Relaxed structures: Ga3Al5P5As3

The amount of Si in Ga3Al5P5As3 was varied, by putting it in place of one Al atom (site 2 of 5) in cells of 64, 32 and 16 atoms. In each cell the atoms and the lattice relaxed.

Ga3Al5P5As3 (Cm), relaxed in HSE06:
{"group": "Cm", "cell": {"a": 25.723, "b": 3.928, "c": 6.794, "beta": 94.99}, "sites": [["Al", "2a", 0.0019, 0, 0.0073], ["Al", "2a", 0.1241, 0, 0.3759], ["Al", "2a", 0.2472, 0.5, 0.2568], ["Al", "2a", 0.3742, 0.5, 0.6171], ["Al", "2a", 0.4991, 0, 0.4942], ["As", "2a", 0.033, 0.5, 0.8423], ["As", "2a", 0.2795, 0, 0.0948], ["As", "2a", 0.4065, 0.5, 0.9673], ["Ga", "2a", 0.1286, 0.5, 0.8749], ["Ga", "2a", 0.2502, 0, 0.7421], ["Ga", "2a", 0.3748, 0, 0.1315], ["P", "2a", 0.0311, 0, 0.3469], ["P", "2a", 0.1548, 0.5, 0.2219], ["P", "2a", 0.1576, 0, 0.7158], ["P", "2a", 0.2813, 0.5, 0.5916], ["P", "2a", 0.4061, 0, 0.4696]]}

Si substituting for Al (site 2 of 5) in Ga3Al5P5As3 (Cm), 5% Si, relaxed in r2SCAN:
64
Lattice="0.5946 7.8239 -6.7611 -0.5953 7.8239 6.7609 12.8246 -5.8685 0.0029" pbc="T T T"
Ga 10.023 3.91 -5.924
Ga 6.857 5.86 -5.012
P 9.209 1.956 -4.834
P 9.208 5.867 -4.837
Al 3.599 3.912 -4.162
Al 3.61 7.817 -4.195
P 5.964 3.912 -3.995
P 5.965 7.816 -3.997
Al 0.305 9.804 -3.365
Al 0.315 5.87 -3.338
P 2.689 5.875 -3.152
P 2.72 9.846 -3.213
Al 9.877 1.966 -2.545
Al 9.858 5.866 -2.544
P 12.251 -1.957 -2.326
P 12.256 1.972 -2.35
P 12.23 5.867 -2.34
Al 6.655 0 -1.737
Al 6.65 3.911 -1.737
Al 6.649 7.825 -1.736
P 9.002 0.007 -1.5
P 8.995 3.912 -1.494
P 8.993 7.821 -1.494
Ga 3.308 1.93 -0.87
Ga 3.311 5.893 -0.87
Ga 3.31 9.81 -0.888
As 5.72 1.955 -0.64
As 5.722 5.867 -0.637
As 5.72 9.776 -0.633
Al 12.769 1.969 -0.05
Al 12.753 -1.954 -0.021
Al 12.766 5.866 -0.042
As 2.368 -0.025 0.205
As 2.372 7.848 0.206
As 2.366 11.736 0.232
As 2.388 3.912 0.269
Ga 9.425 0.007 0.848
Ga 9.439 3.913 0.851
Ga 9.432 7.816 0.853
As 11.869 -3.923 1.059
As 11.867 0.014 1.066
As 11.873 3.914 1.08
As 11.87 7.817 1.08
Ga 6.237 1.937 1.737
Ga 6.241 5.886 1.74
Ga 6.264 9.787 1.751
P 8.592 1.967 1.934
P 8.597 5.856 1.941
Si 3 3.912 2.573
Al 3.017 7.83 2.567
P 5.291 3.911 2.752
P 5.372 7.831 2.765
Al -0.289 5.845 3.4
Al -0.28 9.777 3.424
P 2.126 5.802 3.549
P 2.093 9.772 3.608
Al 9.273 1.947 4.218
Al 9.276 5.868 4.229
P 11.654 1.94 4.411
Al 6.027 3.911 5.034
P 8.384 3.907 5.245
Ga 2.717 5.838 5.874
As 5.128 5.872 6.126
Al 12.17 1.94 6.71

Si substituting for Al (site 2 of 5) in Ga3Al5P5As3 (Cm), 5% Si, relaxed in PBEsol:
64
Lattice="0.5928 7.8117 -6.7491 -0.5939 7.8118 6.749 12.8048 -5.8597 0.0043" pbc="T T T"
Ga 9.997 3.903 -5.913
Ga 6.843 5.851 -5
P 9.19 1.952 -4.825
P 9.189 5.858 -4.829
Al 3.594 3.905 -4.151
Al 3.603 7.805 -4.185
P 5.955 3.905 -3.99
P 5.956 7.802 -3.99
Al 0.31 9.791 -3.361
Al 0.318 5.861 -3.331
P 2.718 9.831 -3.207
P 2.686 5.865 -3.143
Al 9.865 1.964 -2.542
Al 9.843 5.857 -2.541
P 12.235 -1.954 -2.323
P 12.24 1.97 -2.349
P 12.211 5.858 -2.339
Al 6.652 0.001 -1.736
Al 6.645 3.905 -1.737
Al 6.644 7.813 -1.735
P 8.996 0.008 -1.494
P 8.988 3.906 -1.487
P 8.986 7.808 -1.488
Ga 3.304 1.926 -0.866
Ga 3.308 5.884 -0.866
Ga 3.306 9.797 -0.889
As 5.713 1.952 -0.637
As 5.716 5.858 -0.634
As 5.712 9.76 -0.629
Al 12.745 1.967 -0.051
Al 12.729 -1.95 -0.019
Al 12.742 5.857 -0.043
As 2.362 -0.028 0.203
As 2.366 7.838 0.204
As 2.361 11.718 0.232
As 2.382 3.906 0.266
Ga 9.401 0.009 0.85
Ga 9.417 3.907 0.853
Ga 9.408 7.802 0.856
As 11.841 -3.919 1.058
As 11.839 0.016 1.066
As 11.847 3.908 1.082
As 11.841 7.803 1.082
Ga 6.223 1.935 1.738
Ga 6.228 5.875 1.741
Ga 6.251 9.771 1.751
P 8.573 1.964 1.932
P 8.579 5.846 1.94
Si 2.997 3.906 2.568
Al 3.012 7.818 2.565
P 5.284 3.905 2.746
P 5.364 7.82 2.759
Al -0.281 5.835 3.394
Al -0.275 9.762 3.42
P 2.126 5.792 3.543
P 2.092 9.757 3.606
Al 9.263 1.943 4.21
Al 9.266 5.859 4.223
P 11.639 1.936 4.4
Al 6.023 3.904 5.022
P 8.377 3.9 5.237
Ga 2.716 5.828 5.86
As 5.123 5.864 6.118
Al 12.146 1.935 6.697

Si substituting for Al (site 2 of 5) in Ga3Al5P5As3 (Cm), 5% Si, relaxed in HSE06:
64
Lattice="0.5878 7.8383 -6.7675 -0.6025 7.8322 6.7592 12.8397 -5.8884 0.0065" pbc="T T T"
Ga 10.027 3.909 -5.928
Ga 6.855 5.864 -5.015
P 9.215 1.953 -4.835
P 9.211 5.87 -4.841
Al 3.593 3.916 -4.162
Al 3.601 7.828 -4.198
P 5.959 3.913 -3.997
P 5.957 7.822 -4
Al 0.299 9.822 -3.372
Al 0.31 5.881 -3.341
P 2.683 5.882 -3.158
P 2.714 9.861 -3.222
Al 9.885 1.963 -2.546
Al 9.862 5.868 -2.547
P 12.265 1.967 -2.351
P 12.262 -1.969 -2.325
P 12.234 5.866 -2.343
Al 6.662 -0.005 -1.74
Al 6.652 3.912 -1.742
Al 6.647 7.832 -1.743
P 9.011 0.001 -1.502
P 8.999 3.911 -1.498
P 8.993 7.826 -1.501
Ga 3.31 1.93 -0.872
Ga 3.309 5.9 -0.875
Ga 3.306 9.823 -0.895
As 5.727 1.952 -0.644
As 5.725 5.871 -0.644
As 5.72 9.785 -0.64
Al 12.78 1.961 -0.051
Al 12.768 -1.967 -0.02
Al 12.772 5.864 -0.045
As 2.371 -0.029 0.205
As 2.368 7.858 0.203
As 2.359 11.751 0.228
As 2.388 3.916 0.27
Ga 9.434 -0.002 0.849
Ga 9.442 3.909 0.85
Ga 9.431 7.818 0.851
As 11.883 -3.939 1.06
As 11.879 0.003 1.066
As 11.88 3.909 1.079
As 11.872 7.817 1.076
Ga 6.238 1.932 1.738
Ga 6.236 5.885 1.739
Ga 6.258 9.793 1.749
P 8.598 1.96 1.934
P 8.597 5.855 1.94
Si 2.996 3.914 2.575
Al 3.007 7.837 2.568
P 5.284 3.908 2.753
P 5.363 7.835 2.765
Al -0.293 5.853 3.4
Al -0.289 9.79 3.422
P 2.12 5.804 3.545
P 2.084 9.782 3.604
Al 9.28 1.941 4.22
Al 9.279 5.867 4.229
P 11.66 1.931 4.412
Al 6.029 3.908 5.031
P 8.386 3.904 5.244
Ga 2.716 5.841 5.869
As 5.132 5.873 6.123
Al 12.179 1.928 6.711

Si substituting for Al (site 2 of 5) in Ga3Al5P5As3 (Cm), 10% Si, spin-polarized, relaxed in r2SCAN:
32
Lattice="0.5873 3.9302 -6.753 -0.5866 3.9308 6.7534 12.7573 1.9664 0.0123" pbc="T T T"
Ga 6.778 5.901 -5.008
P 9.131 5.883 -4.818
Si 3.549 3.933 -4.15
P 5.846 3.931 -3.996
Al 0.319 5.883 -3.353
Al 0.324 1.978 -3.348
P 2.714 5.865 -3.194
Al 9.805 5.894 -2.531
P 12.176 5.896 -2.339
Al 6.584 3.929 -1.727
P 8.935 3.928 -1.504
P 8.963 7.866 -1.486
Ga 3.29 1.99 -0.878
Ga 3.292 5.871 -0.878
As 5.693 1.962 -0.636
As 5.7 5.9 -0.635
Al 12.695 5.893 -0.042
As 2.357 3.929 0.221
As 2.397 7.862 0.257
Ga 9.357 3.932 0.854
Ga 9.388 7.861 0.86
As 11.801 3.935 1.075
As 11.821 7.858 1.078
Ga 6.199 5.891 1.749
P 8.554 5.91 1.943
Al 2.996 3.929 2.572
P 5.344 3.931 2.767
P 2.131 5.928 3.561
Al 9.25 5.901 4.228
P 11.642 5.898 4.43
Al 6.031 3.934 5.024
Al 12.119 5.9 6.743

Si substituting for Al (site 2 of 5) in Ga3Al5P5As3 (Cm), 10% Si, spin-polarized, relaxed in PBEsol:
32
Lattice="0.5848 3.9235 -6.744 -0.5843 3.9235 6.744 12.7337 1.9626 0.0147" pbc="T T T"
Ga 6.76 5.889 -4.995
P 9.107 5.87 -4.808
Si 3.541 3.93 -4.154
P 5.833 3.924 -3.992
Al 0.32 5.871 -3.351
Al 0.327 1.978 -3.346
P 2.709 5.849 -3.187
Al 9.786 5.883 -2.527
P 12.153 5.886 -2.338
Al 6.579 3.922 -1.729
P 8.926 3.92 -1.498
P 8.957 7.855 -1.48
Ga 3.29 1.987 -0.876
Ga 3.286 5.854 -0.876
As 5.689 1.958 -0.631
As 5.693 5.89 -0.631
Al 12.676 1.967 -0.009
Al 12.662 5.881 -0.043
As 2.347 3.916 0.226
As 2.39 7.848 0.249
Ga 9.324 3.923 0.858
Ga 9.362 7.847 0.864
As 11.766 3.928 1.078
As 11.791 7.844 1.079
Ga 6.185 5.882 1.751
P 8.534 5.901 1.945
Al 2.993 3.921 2.574
P 5.337 3.925 2.764
P 2.131 5.924 3.558
Al 9.242 5.892 4.222
P 11.63 5.888 4.421
Al 6.031 3.926 5.015

Si substituting for Al (site 2 of 5) in Ga3Al5P5As3 (Cm), 20% Si, relaxed in r2SCAN:
16
Lattice="0 3.9506 0 0.5698 0 -6.7304 -12.6638 1.9753 -0.0367" pbc="T T T"
As -9.72 1.975 -6.504
Ga -2.826 1.975 -5.895
As -0.384 1.975 -5.671
Ga -5.972 3.951 -5.008
P -3.619 3.951 -4.814
Si -9.136 1.975 -4.175
P -6.861 1.975 -4.005
Al -12.338 3.951 -3.385
P -9.929 3.951 -3.245
Al -2.911 3.951 -2.54
P -0.522 3.951 -2.335
Al -6.118 1.975 -1.748
P -3.776 1.975 -1.525
Ga -9.389 3.951 -0.904
As -6.995 3.951 -0.661
Al -0.066 3.951 -0.021

Si substituting for Al (site 2 of 5) in Ga3Al5P5As3 (Cm), 20% Si, relaxed in PBEsol:
16
Lattice="0 3.9491 0 0.5647 0 -6.7109 -12.635 1.9745 -0.0438" pbc="T T T"
As -9.706 1.975 -6.494
Ga -2.842 1.975 -5.877
As -0.403 1.975 -5.653
Ga -5.965 3.949 -4.991
P -3.618 3.949 -4.801
Si -9.117 1.975 -4.169
P -6.847 1.975 -4
Al -12.308 3.949 -3.383
P -9.904 3.949 -3.242
Al -2.897 3.949 -2.535
P -0.514 3.949 -2.332
Al -6.095 1.975 -1.752
P -3.757 1.975 -1.523
Ga -9.365 3.949 -0.906
As -6.972 3.949 -0.663
Al -0.076 3.949 -0.019

Si substituting for Al (site 2 of 5) in Ga3Al5P5As3 (Cm), 20% Si, relaxed in HSE06:
16
Lattice="0 3.9428 0 0.571 0 -6.7368 -12.6965 1.9714 -0.0372" pbc="T T T"
As -9.747 1.971 -6.508
Ga -2.821 1.971 -5.908
As -0.379 1.971 -5.673
Ga -5.988 3.943 -5.008
P -3.631 3.943 -4.821
Si -9.167 1.971 -4.18
P -6.891 1.971 -4.001
Al -12.366 3.943 -3.383
P -9.958 3.943 -3.249
Al -2.914 3.943 -2.548
P -0.527 3.943 -2.337
Al -6.13 1.971 -1.749
P -3.787 1.971 -1.532
Ga -9.415 3.943 -0.909
As -7.015 3.943 -0.658
Al -0.061 3.943 -0.026
